Crystal record: PbC3O8 (Immm)

PbC3O8 was modelled from PbSi3O8 (Immm; itself made from SiO2 by substitution) by replacing Si by C.

We optimised the atoms and lattice with plane-wave PBEsol in GPAW, keeping the symmetry.

Computing times, on virtual CPUs of a shared server
Method | k-points | One run
PBEsol (GPAW) | 8×8×8 | 3.5 min on 8 CPUs
One run is the wall time to compute the 12-atom cell from scratch, at fixed geometry with those k-points, plus any analysis of its bands, orbitals and charges, which differs between methods.

A machine-learned potential finds that this structure, once disturbed, distorts and gains at least 1199 meV per atom. The density of states is a broadened average over interpolated bands, and can be 20% or more from the value at the Fermi level itself. The orbitals' densities at the program's own Fermi level add up to more than the PBEsol density of states. Two such values in three are over 10% too low, and some by half. The formation energy's elemental references include diamond-cubic C.

Method | Formation energy (eV/atom) | Volume per atom (Å³) | Density of states within 0.4 eV of E_F (states/eV per atom)
PBEsol | 0.324 | 11.01 | 0.31

It has no band gap in PBEsol, and the states at the Fermi level are mainly O p. The machine-learned potential SevenNet-0 has no result, as its cell changes shape by over a third as it relaxes.

In PBEsol it is unstable against its elements.

The crystal is orthorhombic (Immm). Its primitive cell in POSCAR format:
PbC3O8
1.0
-2.9335 3.0463 3.6957
2.9335 -3.0463 3.6957
2.9335 3.0463 -3.6957
O C Pb
8 3 1
Direct
0.6749 0.6746 0.3495
0.0983 0.0983 0
0.3251 0.6746 0.9997
0.9017 0.9017 0
0.6749 0.3254 0.0003
0.1373 0.6373 0.5
0.3251 0.3254 0.6505
0.8627 0.3627 0.5
0.5 0.5 0
0 0.6631 0.6631
0 0.3369 0.3369
0.5 0 0.5